Relaxed structures: Mg4YCu

In Mg4YCu, one Mg atom in 32 (site 6 of 6) was replaced by Al, Ca or Mn. All runs used one cell of 48 atoms, in which the atoms and the lattice relaxed.

Mg4YCu (Cmmm), relaxed in r2SCAN:
{"group": "Cmmm", "cell": {"a": 13.437, "b": 20.076, "c": 3.919}, "sites": [["Cu", "8q", 0.1592, 0.3945, 0.5], ["Mg", "2a", 0, 0, 0], ["Mg", "2c", 0, 0.5, 0.5], ["Mg", "4i", 0, 0.166, 0], ["Mg", "8p", 0.2455, 0.1686, 0], ["Mg", "8q", 0.1199, 0.2554, 0.5], ["Mg", "8q", 0.1309, 0.0806, 0.5], ["Y", "4g", 0.1996, 0.5, 0], ["Y", "4i", 0, 0.3667, 0]]}

Mg4YCu (Cmmm), relaxed in PBEsol:
{"group": "Cmmm", "cell": {"a": 13.372, "b": 20.001, "c": 3.884}, "sites": [["Cu", "8q", 0.1578, 0.3954, 0.5], ["Mg", "2a", 0, 0, 0], ["Mg", "2c", 0, 0.5, 0.5], ["Mg", "4i", 0, 0.1653, 0], ["Mg", "8p", 0.2458, 0.1686, 0], ["Mg", "8q", 0.1185, 0.2565, 0.5], ["Mg", "8q", 0.1328, 0.0798, 0.5], ["Y", "4g", 0.1976, 0.5, 0], ["Y", "4i", 0, 0.3683, 0]]}

Al substituting for Mg (site 6 of 6) in Mg4YCu (Cmmm), 1 in 32, relaxed in r2SCAN:
48
Lattice="0 0 7.8073 6.6868 -10.0334 0 6.6976 10.0406 0" pbc="T T T"
Y 3.971 0.011 0.008
Y 6.679 2.678 0.007
Mg 3.256 3.377 0.02
Mg 6.695 6.707 0.002
Mg 6.731 -6.739 0.113
Mg 0.056 0.042 0.083
Mg 5.066 -4.889 1.952
Mg 8.32 -4.869 1.952
Cu 4.55 -2.113 1.952
Cu 8.835 -2.11 1.952
Mg 1.766 -1.629 1.952
Mg 11.627 -1.623 1.952
Mg 6.67 -0.001 1.952
Al 1.846 1.584 1.952
Mg 11.595 1.61 1.952
Cu 4.504 2.106 1.952
Cu 8.811 2.128 1.952
Mg 5.079 4.921 1.952
Mg 8.304 4.907 1.952
Mg 6.731 -6.739 3.791
Mg 0.056 0.042 3.821
Mg 3.283 -3.387 3.92
Mg 10.106 -3.372 3.929
Y 6.688 -2.672 3.905
Y 3.971 0.011 3.896
Y 9.365 0.009 3.91
Y 6.679 2.678 3.896
Mg 3.256 3.377 3.883
Mg 10.114 3.385 3.912
Mg 6.695 6.707 3.902
Mg 5.12 -4.938 5.856
Mg 8.276 -4.929 5.856
Cu 4.556 -2.105 5.856
Cu 8.819 -2.102 5.856
Mg 1.722 -1.616 5.856
Mg 11.672 -1.572 5.856
Mg 6.669 0.007 5.856
Mg 1.726 1.636 5.856
Mg 11.685 1.625 5.856
Cu 4.534 2.126 5.856
Cu 8.825 2.124 5.856
Mg 5.082 4.901 5.856
Mg 8.294 4.909 5.856
Mg 3.283 -3.387 7.791
Mg 10.106 -3.372 7.782
Y 6.688 -2.672 7.806
Y 9.365 0.009 7.801
Mg 10.114 3.385 7.799

Al substituting for Mg (site 6 of 6) in Mg4YCu (Cmmm), 1 in 32, relaxed in PBEsol:
48
Lattice="0 0 7.7548 6.6492 -9.9855 0 6.6603 9.9928 0" pbc="T T T"
Y 3.974 0.01 0.005
Y 6.642 2.639 0.007
Mg 3.241 3.359 0.023
Mg 6.656 6.686 0.002
Mg 6.695 -6.72 0.114
Mg 0.056 0.041 0.08
Mg 5.059 -4.847 1.939
Mg 8.253 -4.822 1.939
Cu 4.545 -2.086 1.939
Cu 8.767 -2.078 1.939
Mg 1.778 -1.603 1.939
Mg 11.54 -1.597 1.939
Mg 6.632 0.002 1.939
Al 1.86 1.549 1.939
Mg 11.505 1.584 1.939
Cu 4.501 2.077 1.939
Cu 8.745 2.098 1.939
Mg 5.068 4.876 1.939
Mg 8.24 4.864 1.939
Mg 6.695 -6.72 3.764
Mg 0.056 0.041 3.797
Mg 3.269 -3.372 3.891
Mg 10.046 -3.355 3.901
Y 6.65 -2.628 3.881
Y 3.974 0.01 3.872
Y 9.286 0.01 3.884
Y 6.642 2.639 3.871
Mg 3.241 3.359 3.855
Mg 10.054 3.369 3.885
Mg 6.656 6.686 3.875
Mg 5.106 -4.893 5.816
Mg 8.214 -4.886 5.816
Cu 4.545 -2.08 5.816
Cu 8.754 -2.075 5.816
Mg 1.734 -1.595 5.816
Mg 11.583 -1.549 5.816
Mg 6.632 0.011 5.816
Mg 1.739 1.613 5.816
Mg 11.598 1.603 5.816
Cu 4.527 2.099 5.816
Cu 8.759 2.098 5.816
Mg 5.068 4.857 5.816
Mg 8.23 4.866 5.816
Mg 3.269 -3.372 7.741
Mg 10.046 -3.355 7.731
Y 9.286 0.01 7.748
Mg 10.054 3.369 7.747
Y 6.65 -2.628 7.752

Ca substituting for Mg (site 6 of 6) in Mg4YCu (Cmmm), 1 in 32, relaxed in r2SCAN:
48
Lattice="0 0 7.8213 6.7801 -10.1363 0 6.7639 10.1255 0" pbc="T T T"
Mg 3.333 -3.432 0.027
Mg 10.223 -3.407 0.028
Y 6.771 -2.695 -0.001
Y 9.464 -0.017 0.008
Mg 10.191 3.408 0.007
Mg 6.766 6.758 0.003
Mg 5.189 -4.995 1.955
Mg 8.388 -4.958 1.955
Cu 4.63 -2.133 1.955
Cu 8.912 -2.136 1.955
Mg 1.762 -1.663 1.955
Mg 11.785 -1.612 1.955
Mg 6.8 -0.013 1.955
Mg 11.76 1.632 1.955
Ca 1.723 1.676 1.955
Cu 8.922 2.121 1.955
Cu 4.667 2.153 1.955
Mg 5.141 4.926 1.955
Mg 8.371 4.937 1.955
Mg 3.333 -3.432 3.884
Mg 10.223 -3.407 3.883
Y 6.771 -2.695 3.911
Y 4.151 -0.033 3.936
Y 9.464 -0.017 3.903
Y 6.781 2.672 3.923
Mg 10.191 3.408 3.904
Mg 6.766 6.758 3.908
Mg 13.466 -0.081 4.022
Mg 3.388 3.478 4.003
Mg 6.714 -6.709 4.06
Mg 5.086 -4.909 5.866
Mg 8.419 -4.9 5.866
Cu 4.61 -2.155 5.866
Cu 8.919 -2.144 5.866
Mg 11.715 -1.698 5.866
Mg 1.822 -1.635 5.866
Mg 6.812 -0.019 5.866
Mg 1.797 1.608 5.866
Mg 11.703 1.62 5.866
Cu 4.665 2.105 5.866
Cu 8.918 2.114 5.866
Mg 8.391 4.941 5.866
Mg 5.194 4.985 5.866
Mg 6.714 -6.709 7.672
Mg 13.466 -0.081 7.71
Mg 3.388 3.478 7.729
Y 4.151 -0.033 7.796
Y 6.781 2.672 7.809

Ca substituting for Mg (site 6 of 6) in Mg4YCu (Cmmm), 1 in 32, relaxed in PBEsol:
48
Lattice="0 0 7.7628 6.7417 -10.0779 0 6.7274 10.0685 0" pbc="T T T"
Mg 3.318 -3.41 0.022
Mg 10.161 -3.391 0.027
Y 6.734 -2.652 0.002
Y 9.386 -0.016 0.01
Mg 10.131 3.391 0.006
Mg 6.732 6.736 0.001
Mg 5.172 -4.942 1.941
Mg 8.323 -4.92 1.941
Cu 4.62 -2.108 1.941
Cu 8.847 -2.112 1.941
Mg 1.779 -1.631 1.941
Mg 11.691 -1.589 1.941
Mg 6.763 -0.012 1.941
Mg 11.682 1.61 1.941
Ca 1.726 1.662 1.941
Cu 4.655 2.121 1.941
Cu 8.86 2.094 1.941
Mg 5.135 4.883 1.941
Mg 8.308 4.892 1.941
Mg 3.318 -3.41 3.86
Mg 10.161 -3.391 3.855
Y 6.734 -2.652 3.88
Y 4.152 -0.028 3.899
Y 9.386 -0.016 3.872
Y 6.745 2.627 3.891
Mg 10.131 3.391 3.875
Mg 6.732 6.736 3.88
Mg 6.676 -6.69 4.027
Mg 13.391 -0.073 3.984
Mg 3.372 3.453 3.965
Mg 5.082 -4.863 5.822
Mg 8.353 -4.857 5.822
Cu 4.608 -2.122 5.822
Cu 8.854 -2.117 5.822
Mg 11.626 -1.665 5.822
Mg 1.838 -1.602 5.822
Mg 6.772 -0.022 5.822
Mg 1.817 1.58 5.822
Mg 11.609 1.591 5.822
Cu 4.652 2.08 5.822
Cu 8.85 2.087 5.822
Mg 5.183 4.935 5.822
Mg 8.327 4.893 5.822
Mg 6.676 -6.69 7.618
Mg 13.391 -0.073 7.66
Y 4.152 -0.028 7.745
Mg 3.372 3.453 7.68
Y 6.745 2.627 7.754

Mn substituting for Mg (site 6 of 6) in Mg4YCu (Cmmm), 1 in 32, spin-polarized, relaxed in r2SCAN:
48
Lattice="0 0 7.8157 6.7076 -10.0347 0 6.6946 10.0262 0" pbc="T T T"
Y 3.981 0.011 0.017
Y 6.688 2.672 0.008
Mg 3.25 3.359 0.031
Mg 6.693 6.694 0.002
Mg 6.743 -6.746 0.086
Mg 0.067 0.042 0.069
Mg 5.092 -4.902 1.954
Mg 8.321 -4.905 1.954
Cu 4.563 -2.127 1.954
Cu 8.839 -2.122 1.954
Mg 1.766 -1.611 1.954
Mg 11.648 -1.622 1.954
Mg 6.685 -0.002 1.954
Mn 1.82 1.6 1.954
Mg 11.64 1.6 1.954
Cu 4.521 2.095 1.954
Cu 8.833 2.116 1.954
Mg 5.084 4.903 1.954
Mg 8.308 4.906 1.954
Mg 6.743 -6.746 3.822
Mg 0.067 0.042 3.838
Mg 3.293 -3.39 3.925
Mg 10.119 -3.384 3.919
Y 6.702 -2.672 3.91
Y 3.981 0.011 3.891
Y 9.368 -0.001 3.912
Y 6.688 2.672 3.9
Mg 3.25 3.359 3.877
Mg 10.117 3.374 3.909
Mg 6.693 6.694 3.906
Mg 5.132 -4.941 5.862
Mg 8.303 -4.932 5.862
Cu 4.566 -2.109 5.862
Cu 8.839 -2.118 5.862
Mg 1.733 -1.615 5.862
Mg 11.685 -1.589 5.862
Mg 6.674 0.001 5.862
Mg 1.737 1.628 5.862
Mg 11.68 1.61 5.862
Cu 4.544 2.125 5.862
Cu 8.829 2.115 5.862
Mg 5.071 4.889 5.862
Mg 8.294 4.894 5.862
Mg 3.293 -3.39 7.799
Mg 10.119 -3.384 7.805
Y 6.702 -2.672 7.814
Y 9.368 -0.001 7.811
Mg 10.117 3.374 7.814

Mn substituting for Mg (site 6 of 6) in Mg4YCu (Cmmm), 1 in 32, spin-polarized, relaxed in PBEsol:
48
Lattice="0 0 7.7274 6.6684 -10.0044 0 6.656 9.9962 0" pbc="T T T"
Y 3.958 0.016 0.023
Y 6.643 2.633 0.009
Mg 6.652 6.69 0.002
Mg 6.727 -6.762 0.137
Mg 0.105 0.065 0.11
Mg 3.213 3.336 0.053
Mg 5.082 -4.862 1.932
Mg 8.26 -4.851 1.932
Cu 4.552 -2.108 1.932
Cu 8.77 -2.093 1.932
Mg 1.792 -1.586 1.932
Mg 11.555 -1.595 1.932
Mg 6.638 -0.002 1.932
Mn 1.874 1.556 1.932
Mg 11.531 1.571 1.932
Cu 4.507 2.064 1.932
Cu 8.761 2.092 1.932
Mg 5.069 4.867 1.932
Mg 8.24 4.869 1.932
Mg 6.727 -6.762 3.727
Y 3.958 0.016 3.841
Mg 0.105 0.065 3.754
Mg 3.213 3.336 3.811
Mg 3.277 -3.385 3.889
Mg 10.062 -3.37 3.882
Y 6.661 -2.63 3.87
Y 9.283 0.002 3.873
Y 6.643 2.633 3.854
Mg 10.058 3.365 3.868
Mg 6.652 6.69 3.862
Mg 5.137 -4.921 5.796
Mg 8.235 -4.905 5.796
Cu 4.553 -2.079 5.796
Cu 8.77 -2.091 5.796
Mg 1.734 -1.59 5.796
Mg 11.613 -1.545 5.796
Mg 6.62 0.005 5.796
Mg 1.741 1.613 5.796
Mg 11.609 1.594 5.796
Cu 4.522 2.105 5.796
Cu 8.756 2.091 5.796
Mg 5.045 4.842 5.796
Mg 8.218 4.853 5.796
Mg 3.277 -3.385 7.702
Mg 10.062 -3.37 7.71
Y 6.661 -2.63 7.721
Y 9.283 0.002 7.719
Mg 10.058 3.365 7.723
